Relaxed structures: HfTi2Sb

The outermost plane of Ti on both faces of a (001) film of HfTi2Sb was replaced by Zr, Nb or Ta. The film has 16 atoms in its cell. They relaxed, at the in-plane lattice that an earlier step gave it.

A (001) film of HfTi2Sb, about 8 Å thick (on the ordered crystal's own axes), relaxed in PBEsol:
16
Lattice="10.1848 -0.0001 0 -0.7423 3.8171 0 0 0 18.8547" pbc="T T F"
Sb 2.711 2.508 6.187
Ti 0.996 0.194 6.535
Ti 8.59 1.671 6.615
Hf 5.59 3.068 6.731
Hf 3.881 0.755 8.238
Ti 0.641 2.105 8.31
Ti 8.361 3.607 8.509
Sb 6.712 1.305 8.656
Sb 2.73 2.512 10.199
Ti 1.082 0.21 10.345
Ti 8.802 1.712 10.545
Hf 5.561 3.062 10.617
Hf 3.853 0.749 12.124
Ti 0.853 2.147 12.239
Ti 8.447 3.623 12.319
Sb 6.732 1.309 12.667

A (001) film of HfTi2Sb, about 8 Å thick (on the ordered crystal's own axes), relaxed in r2SCAN:
16
Lattice="10.1848 -0.0001 0 -0.7423 3.8171 0 0 0 18.8547" pbc="T T F"
Sb 2.74 2.514 6.116
Ti 1.017 0.198 6.459
Ti 8.568 1.666 6.553
Hf 5.629 3.075 6.668
Hf 3.856 0.75 8.202
Ti 0.636 2.104 8.268
Ti 8.361 3.607 8.489
Sb 6.7 1.303 8.646
Sb 2.743 2.514 10.209
Ti 1.082 0.21 10.366
Ti 8.806 1.713 10.587
Hf 5.586 3.067 10.653
Hf 3.814 0.742 12.187
Ti 0.875 2.151 12.301
Ti 8.425 3.619 12.396
Sb 6.702 1.303 12.739

A (001) film of HfTi2Sb, about 8 Å thick (on the ordered crystal's own axes), with Zr for the outermost Ti, spin-polarized, relaxed in PBEsol:
16
Lattice="10.1848 -0.0001 0 -0.7423 3.8171 0 0 0 19.4803" pbc="T T F"
Sb 2.765 2.518 6.515
Zr 0.942 0.183 6.589
Zr 8.411 1.636 6.603
Hf 5.561 3.062 7.068
Hf 3.919 0.762 8.58
Ti 0.586 2.095 8.618
Ti 8.382 3.611 8.783
Sb 6.747 1.312 8.979
Sb 2.695 2.505 10.502
Ti 1.061 0.206 10.697
Ti 8.857 1.722 10.863
Hf 5.523 3.055 10.9
Hf 3.881 0.755 12.413
Zr 1.032 2.181 12.877
Zr 8.501 3.634 12.891
Sb 6.678 1.299 12.965

A (001) film of HfTi2Sb, about 8 Å thick (on the ordered crystal's own axes), with Zr for the outermost Ti, spin-polarized, relaxed in r2SCAN (doubtful):
16
Lattice="10.1848 -0.0001 0 -0.7423 3.8171 0 0 0 19.4803" pbc="T T F"
Zr 1.036 0.202 6.409
Sb 2.849 2.535 6.421
Zr 8.477 1.649 6.578
Hf 5.588 3.067 7.054
Ti 0.668 2.111 8.476
Hf 3.929 0.764 8.561
Ti 8.411 3.616 8.789
Sb 6.772 1.317 8.984
Sb 2.67 2.5 10.496
Ti 1.032 0.201 10.691
Hf 5.513 3.053 10.919
Ti 8.774 1.706 11.004
Hf 3.854 0.75 12.426
Zr 0.965 2.168 12.903
Sb 6.594 1.282 13.06
Zr 8.406 3.616 13.071

A (001) film of HfTi2Sb, about 8 Å thick (on the ordered crystal's own axes), with Nb for the outermost Ti, relaxed in PBEsol:
16
Lattice="10.1848 -0.0001 0 -0.7423 3.8171 0 0 0 19.4803" pbc="T T F"
Sb 2.678 2.501 6.439
Nb 0.757 0.147 6.876
Nb 8.526 1.658 6.904
Hf 5.686 3.086 6.988
Hf 3.82 0.743 8.504
Ti 0.767 2.13 8.616
Ti 8.279 3.591 8.877
Sb 6.625 1.288 8.985
Sb 2.817 2.529 10.495
Ti 1.164 0.226 10.603
Ti 8.676 1.687 10.864
Hf 5.622 3.074 10.976
Hf 3.757 0.731 12.492
Nb 0.917 2.159 12.577
Nb 8.685 3.67 12.604
Sb 6.765 1.316 13.042

A (001) film of HfTi2Sb, about 8 Å thick (on the ordered crystal's own axes), with Nb for the outermost Ti, relaxed in r2SCAN:
16
Lattice="10.1848 -0.0001 0 -0.7423 3.8171 0 0 0 19.4803" pbc="T T F"
Sb 2.719 2.509 6.418
Nb 0.765 0.149 6.796
Nb 8.506 1.654 6.81
Hf 5.697 3.089 6.923
Hf 3.82 0.743 8.518
Ti 0.76 2.129 8.586
Ti 8.3 3.595 8.83
Sb 6.638 1.291 8.953
Sb 2.804 2.526 10.528
Ti 1.143 0.222 10.65
Ti 8.682 1.688 10.895
Hf 5.623 3.074 10.962
Hf 3.745 0.728 12.558
Nb 0.936 2.163 12.67
Nb 8.677 3.668 12.684
Sb 6.724 1.308 13.062

A (001) film of HfTi2Sb, about 8 Å thick (on the ordered crystal's own axes), with Ta for the outermost Ti, relaxed in PBEsol:
16
Lattice="10.1848 -0.0001 0 -0.7423 3.8171 0 0 0 19.4803" pbc="T T F"
Sb 2.665 2.499 6.436
Ta 0.773 0.15 6.849
Ta 8.57 1.667 6.929
Hf 5.694 3.088 6.978
Hf 3.826 0.744 8.5
Ti 0.746 2.126 8.629
Ti 8.292 3.593 8.873
Sb 6.623 1.288 8.989
Sb 2.819 2.529 10.491
Ti 1.15 0.224 10.608
Ti 8.697 1.691 10.851
Hf 5.617 3.073 10.98
Hf 3.748 0.729 12.503
Ta 0.872 2.15 12.551
Ta 8.67 3.667 12.631
Sb 6.777 1.318 13.044

A (001) film of HfTi2Sb, about 8 Å thick (on the ordered crystal's own axes), with Ta for the outermost Ti, relaxed in r2SCAN:
16
Lattice="10.1848 -0.0001 0 -0.7423 3.8171 0 0 0 19.4803" pbc="T T F"
Sb 2.701 2.506 6.413
Ta 0.776 0.151 6.778
Ta 8.561 1.665 6.854
Hf 5.715 3.092 6.906
Hf 3.819 0.743 8.508
Ti 0.746 2.126 8.602
Ti 8.305 3.596 8.84
Sb 6.629 1.289 8.956
Sb 2.814 2.528 10.524
Ti 1.137 0.221 10.641
Ti 8.696 1.691 10.879
Hf 5.624 3.074 10.972
Hf 3.728 0.725 12.574
Ta 0.881 2.152 12.626
Ta 8.667 3.666 12.702
Sb 6.741 1.311 13.068
